Relaxed structures: La4N2O

Films of La4N2O with (11-20) faces were cut to different thicknesses. Each has the bulk's composition, and bare surfaces. Indices refer to the conventional cell of the ordered crystal (R-3m). The in-plane lattice was held at the bulk's, and all atoms relaxed.

La4N2O (R-3m), relaxed in PBEsol:
{"group": "R-3m", "cell": {"a": 3.623, "c": 37.866}, "sites": [["La", "6c", 0, 0, 0.1162], ["La", "6c", 0, 0, 0.2929], ["N", "6c", 0, 0, 0.4137], ["O", "3a", 0, 0, 0]]}

The (11-20) surface of La4N2O (R-3m), 3.6 Å film, relaxed in r2SCAN:
14
Lattice="12.9716 0.0007 0 -1.04 6.2752 0 0 0 14.8116" pbc="T T F"
La 8.384 1.022 6.319
La 3.548 5.254 6.319
La 1.266 1.758 6.406
La 10.666 4.518 6.406
O 0 0 7.438
N 3.087 0.399 7.392
N 9.365 2.739 7.42
O -0.52 3.138 7.374
N 2.567 3.536 7.42
N 8.845 5.877 7.392
La 11.186 1.38 8.406
La 0.746 4.896 8.406
La 4.068 2.116 8.492
La 7.864 4.16 8.492

The (11-20) surface of La4N2O (R-3m), 3.6 Å film, relaxed in PBEsol:
14
Lattice="12.794 0.0001 0 -1.0261 6.191 0 0 0 14.8116" pbc="T T F"
La 8.224 1.024 6.328
La 3.544 5.167 6.328
La 1.264 1.731 6.418
La 10.504 4.46 6.418
O 0 0 7.445
N 3.069 0.381 7.376
N 9.212 2.715 7.435
O -0.513 3.095 7.367
N 2.556 3.476 7.435
N 8.699 5.81 7.376
La 11.017 1.364 8.393
La 0.751 4.827 8.393
La 4.057 2.072 8.484
La 7.711 4.119 8.484

The (11-20) surface of La4N2O (R-3m), 5.4 Å film, relaxed in r2SCAN:
21
Lattice="12.9716 0.0007 0 -1.04 6.2752 0 0 0 16.6233" pbc="T T F"
La 8.394 1.11 5.586
La 3.538 5.166 5.586
La 1.215 1.533 6.413
La 10.716 4.743 6.413
N 9.797 0.042 6.686
N 2.135 6.234 6.686
O -0.52 3.138 6.809
O 0 0 8.312
La 4.265 1.438 8.312
La 10.977 1.695 8.312
N 2.14 2.437 8.312
N 9.792 3.839 8.312
La 0.955 4.58 8.312
La 7.667 4.838 8.312
O -0.52 3.138 9.814
N 9.797 0.042 9.937
N 2.135 6.234 9.937
La 1.215 1.533 10.21
La 10.716 4.743 10.21
La 8.394 1.11 11.038
La 3.538 5.166 11.038

The (11-20) surface of La4N2O (R-3m), 5.4 Å film, relaxed in PBEsol:
21
Lattice="12.794 0.0001 0 -1.0261 6.191 0 0 0 16.6233" pbc="T T F"
La 8.221 1.173 5.683
La 3.547 5.018 5.683
La 1.199 1.467 6.437
La 10.569 4.724 6.437
N 9.632 0.064 6.708
N 2.136 6.127 6.708
O -0.513 3.095 6.811
O 0 0 8.312
La 4.232 1.399 8.312
La 10.838 1.694 8.312
N 2.126 2.38 8.312
N 9.642 3.811 8.312
La 0.93 4.497 8.312
La 7.536 4.792 8.312
O -0.513 3.095 9.813
N 9.632 0.064 9.916
N 2.136 6.127 9.916
La 1.199 1.467 10.186
La 10.569 4.724 10.186
La 8.221 1.173 10.94
La 3.547 5.018 10.94

The (11-20) surface of La4N2O (R-3m), 7.2 Å film, relaxed in r2SCAN:
28
Lattice="12.9716 0.0007 0 -1.04 6.2752 0 0 0 18.4349" pbc="T T F"
La 8.298 1.783 6.353
La 3.633 4.493 6.353
La 1.42 1.5 6.457
La 10.511 4.775 6.457
N 9.909 0.247 6.787
N 2.023 6.029 6.787
O -0.52 3.138 7.019
O 0 0 7.908
N 2.611 2.82 8.015
N 9.321 3.456 8.015
La 11.109 1.639 8.308
La 0.822 4.637 8.308
La 4.467 1.047 8.382
La 7.464 5.229 8.382
La 1.342 1.499 10.127
La 7.984 2.092 10.053
La 3.947 4.184 10.053
La 10.589 4.777 10.127
N 9.841 0.318 10.42
N 2.091 5.958 10.42
O -0.52 3.138 10.527
O 0 0 11.416
N 2.543 2.891 11.648
N 9.389 3.385 11.648
La 11.031 1.638 11.977
La 0.9 4.638 11.977
La 4.153 1.355 12.081
La 7.778 4.921 12.081

The (11-20) surface of La4N2O (R-3m), 7.2 Å film, relaxed in PBEsol:
28
Lattice="12.794 0.0001 0 -1.0261 6.191 0 0 0 18.4349" pbc="T T F"
La 8.142 1.59 6.416
La 3.626 4.602 6.416
La 1.398 1.653 6.481
La 10.37 4.538 6.481
N 9.762 0.072 6.796
N 2.006 6.119 6.796
O -0.513 3.095 7.323
O 0 0 7.519
N 2.621 3.077 8.037
N 9.147 3.114 8.037
La 4.406 1.235 8.436
La 10.933 1.363 8.351
La 0.835 4.828 8.351
La 7.362 4.956 8.436
La 7.875 1.86 9.999
La 3.893 4.331 9.999
La 1.348 1.733 10.084
La 10.42 4.458 10.084
N 9.66 0.019 10.398
N 2.108 6.172 10.398
O -0.513 3.095 10.916
O 0 0 11.112
N 2.519 3.024 11.639
N 9.249 3.167 11.639
La 10.883 1.443 11.954
La 4.139 1.506 12.019
La 0.885 4.748 11.954
La 7.629 4.685 12.019

The (11-20) surface of La4N2O (R-3m), 9.1 Å film, relaxed in r2SCAN:
35
Lattice="12.9716 0.0007 0 -1.04 6.2752 0 0 0 20.2466" pbc="T T F"
La 8.365 1.809 6.296
La 3.566 4.467 6.296
La 1.382 1.53 6.386
La 10.55 4.746 6.386
N 9.848 0.242 6.752
O -0.52 3.138 6.846
N 2.083 6.034 6.752
O 0 0 7.64
N 2.56 2.833 7.996
N 9.372 3.443 7.996
La 4.44 1.055 8.319
La 11.201 1.632 8.33
La 0.73 4.643 8.33
La 7.492 5.22 8.319
N 9.745 0.282 10.123
La 1.479 1.574 10.123
La 8.087 2.127 10.123
O -0.52 3.138 10.123
La 3.844 4.149 10.123
La 10.453 4.702 10.123
N 2.187 5.994 10.123
La 4.44 1.055 11.928
La 11.201 1.632 11.916
La 0.73 4.643 11.916
La 7.492 5.22 11.928
N 2.56 2.833 12.25
N 9.372 3.443 12.25
O 0 0 12.606
O -0.52 3.138 13.4
N 9.848 0.242 13.494
N 2.083 6.034 13.494
La 1.382 1.53 13.861
La 10.55 4.746 13.861
La 8.365 1.809 13.951
La 3.566 4.467 13.951

The (11-20) surface of La4N2O (R-3m), 9.1 Å film, relaxed in PBEsol:
35
Lattice="12.794 0.0001 0 -1.0261 6.191 0 0 0 20.2466" pbc="T T F"
La 8.208 1.862 6.385
La 3.56 4.329 6.385
La 1.35 1.461 6.494
La 10.418 4.73 6.494
N 9.686 0.29 6.784
N 2.082 5.901 6.784
O -0.513 3.095 6.857
O 0 0 7.891
N 2.568 2.732 8.086
N 9.2 3.459 8.086
La 4.395 0.986 8.345
La 7.372 5.205 8.345
La 11.013 1.671 8.373
La 0.755 4.52 8.373
N 9.57 0.329 10.123
La 1.404 1.439 10.123
La 7.952 2.168 10.123
O -0.513 3.095 10.123
La 3.816 4.023 10.123
La 10.364 4.752 10.123
N 2.198 5.862 10.123
La 4.395 0.986 11.902
La 11.013 1.671 11.873
La 0.755 4.52 11.873
La 7.372 5.205 11.902
N 2.568 2.732 12.16
N 9.2 3.459 12.16
O 0 0 12.355
O -0.513 3.095 13.39
N 9.686 0.29 13.463
N 2.082 5.901 13.463
La 1.35 1.461 13.753
La 10.418 4.73 13.753
La 8.208 1.862 13.862
La 3.56 4.329 13.862
